Relaxed structures: Ge3Si3N8

One point defect at a time was put into Ge3Si3N8: N vacancy (site 2 of 8); Si vacancy (site 3 of 3); Ge vacancy (site 2 of 3). The perfect cell has 28 atoms. Its lattice was held, and the atoms relaxed.

A neutral N vacancy (site 2 of 8) in Ge3Si3N8 (Pm), 28-atom cell, spin-polarized, relaxed in r2SCAN (VASP):
27
Lattice="0 -5.9863 0 7.8403 0 -0.0167 3.9057 2.9931 6.7635" pbc="T T T"
N 5.44 -2.986 0.217
N 5.44 -0.007 0.217
Si 5.548 -4.49 1.136
Si 5.391 -1.497 1.182
Ge 2.224 -1.497 1.565
Ge 2.289 -4.49 1.742
N 1.319 -2.969 2.078
N 1.319 -0.024 2.078
N 6.887 -4.49 2.236
N 3.951 -1.497 2.171
N 6.773 -1.497 2.266
Si 7.604 -2.976 2.784
Si 7.604 -0.017 2.784
Ge 4.039 1.497 3.721
Ge 4.088 -1.497 4.005
N 4.952 -3.025 4.406
N 4.952 0.032 4.406
N 7.87 -2.983 4.493
N 7.87 -0.01 4.493
N 10.256 -1.497 4.777
N 10.264 1.497 4.774
Si 9.459 -3.005 5.21
Si 9.459 0.012 5.21
Ge 6.384 -2.988 5.563
Ge 6.384 -0.005 5.563
N 6.359 1.497 6.543
N 6.356 -1.497 6.627

A neutral N vacancy (site 2 of 8) in Ge3Si3N8 (Pm), 28-atom cell, spin-polarized, relaxed in PBEsol (GPAW):
27
Lattice="0 -6.018 0 7.8873 0 -0.0156 3.9301 3.009 6.7984" pbc="T T T"
N 5.456 -3.002 0.213
N 5.456 -0.007 0.213
Si 5.556 -4.513 1.135
Si 5.398 -1.504 1.186
Ge 2.223 -1.504 1.591
Ge 2.294 -4.513 1.754
N 1.296 -2.989 2.077
N 1.296 -0.02 2.077
N 3.966 -1.504 2.2
N 6.894 -4.513 2.25
N 6.787 -1.504 2.278
Si 7.624 -2.989 2.8
Si 7.624 -0.02 2.8
Ge 4.105 1.504 3.719
Ge 4.133 -1.504 4.043
N 5.008 -3.044 4.438
N 5.008 0.035 4.438
N 7.926 -3 4.51
N 7.926 -0.009 4.51
N 10.327 -1.504 4.801
N 10.349 1.504 4.781
Si 9.525 -3.024 5.222
Si 9.525 0.015 5.222
Ge 6.443 -3.003 5.605
Ge 6.443 -0.006 5.605
N 6.455 1.504 6.597
N 6.417 -1.504 6.672

A neutral Si vacancy (site 3 of 3) in Ge3Si3N8 (Pm), 28-atom cell, spin-polarized, relaxed in r2SCAN (VASP):
27
Lattice="0 -5.9863 0 7.8403 0 -0.0167 3.9057 2.9931 6.7635" pbc="T T T"
N 5.516 -2.812 0.102
N 5.516 -0.181 0.102
Si 5.394 -1.497 1.188
Ge 2.176 -4.49 1.571
Ge 2.24 -1.497 1.553
N 1.289 -2.97 1.998
N 1.289 -0.023 1.998
N 3.896 -4.49 2.219
N 3.961 -1.497 2.196
N 6.75 -1.497 2.293
N 6.827 -4.49 2.516
Si 7.584 -2.965 2.747
Si 7.584 -0.028 2.747
Ge 4.101 -1.497 4.032
Ge 4.141 1.497 4.027
N 7.889 -2.954 4.448
N 7.889 -0.039 4.448
N 4.95 -2.986 4.56
N 4.95 -0.007 4.56
N 10.234 -1.497 4.687
N 10.252 1.497 4.728
Si 9.448 -2.978 5.181
Si 9.448 -0.015 5.181
Ge 6.462 -2.987 5.565
Ge 6.462 -0.006 5.565
N 6.426 1.497 6.538
N 6.416 -1.497 6.559

A neutral Si vacancy (site 3 of 3) in Ge3Si3N8 (Pm), 28-atom cell, spin-polarized, relaxed in PBEsol (GPAW):
27
Lattice="0 -6.018 0 7.8873 0 -0.0156 3.9301 3.009 6.7984" pbc="T T T"
N 5.421 -2.808 0.099
N 5.421 -0.201 0.099
Si 5.404 -1.504 1.205
Ge 2.207 -4.513 1.609
Ge 2.238 -1.504 1.587
N 1.281 -2.992 2.018
N 1.281 -0.017 2.018
N 3.952 -4.513 2.188
N 3.97 -1.504 2.239
N 6.78 -1.504 2.3
N 6.837 -4.513 2.483
Si 7.601 -3.002 2.76
Si 7.601 -0.007 2.76
Ge 4.209 1.504 3.996
Ge 4.151 -1.504 4.082
N 7.962 -2.958 4.468
N 7.962 -0.051 4.468
N 5.035 -3.007 4.561
N 5.035 -0.002 4.561
N 10.354 1.504 4.684
N 10.336 -1.504 4.787
Si 9.534 -3.02 5.209
Si 9.534 0.011 5.209
Ge 6.538 -3.003 5.61
Ge 6.538 -0.006 5.61
N 6.416 -1.504 6.604
N 6.467 1.504 6.593

A neutral Ge vacancy (site 2 of 3) in Ge3Si3N8 (Pm), 28-atom cell, spin-polarized, relaxed in r2SCAN (VASP):
27
Lattice="0 -5.9863 0 7.8403 0 -0.0167 3.9057 2.9931 6.7635" pbc="T T T"
N 5.441 -2.992 0.166
N 5.441 -0.001 0.166
Si 5.488 -4.49 1.098
Si 5.416 -1.497 1.133
Ge 2.267 -1.497 1.59
N 4.03 -4.49 2.057
N 4.01 -1.497 2.15
N 6.896 -4.49 2.158
N 6.783 -1.497 2.223
N 1.443 -2.952 2.315
N 1.443 -0.041 2.315
Si 7.619 -2.985 2.756
Si 7.619 -0.008 2.756
Ge 4.039 1.497 3.911
Ge 4.106 -1.497 3.973
N 4.943 -3.007 4.467
N 7.846 -2.994 4.488
N 4.943 0.014 4.467
N 7.846 0.001 4.488
N 10.235 -1.497 4.69
N 10.261 1.497 4.765
Si 9.446 -3.004 5.163
Si 9.446 0.011 5.163
Ge 6.384 -2.975 5.592
Ge 6.384 -0.018 5.592
N 6.315 1.497 6.562
N 6.112 -1.497 6.652

A neutral Ge vacancy (site 2 of 3) in Ge3Si3N8 (Pm), 28-atom cell, spin-polarized, relaxed in PBEsol (GPAW):
27
Lattice="0 -6.018 0 7.8873 0 -0.0156 3.9301 3.009 6.7984" pbc="T T T"
N 5.471 -3.005 0.138
N 5.471 -0.004 0.138
Si 5.493 -4.513 1.075
Si 5.437 -1.504 1.114
Ge 2.261 -1.504 1.623
N 4.072 -4.513 2.09
N 6.895 -4.513 2.165
N 4.032 -1.504 2.16
N 6.812 -1.504 2.217
N 1.433 -2.983 2.324
N 1.433 -0.026 2.324
Si 7.646 -3.002 2.764
Si 7.646 -0.007 2.764
Ge 4.082 1.504 3.949
Ge 4.146 -1.504 3.997
N 4.988 -3.022 4.51
N 7.876 -3.016 4.504
N 4.988 0.013 4.51
N 7.876 0.007 4.504
N 10.297 -1.504 4.698
N 10.312 1.504 4.757
Si 9.49 -3.018 5.155
Si 9.49 0.009 5.155
Ge 6.434 -2.966 5.669
Ge 6.434 -0.043 5.669
N 6.36 1.504 6.614
N 6.311 -1.504 6.769
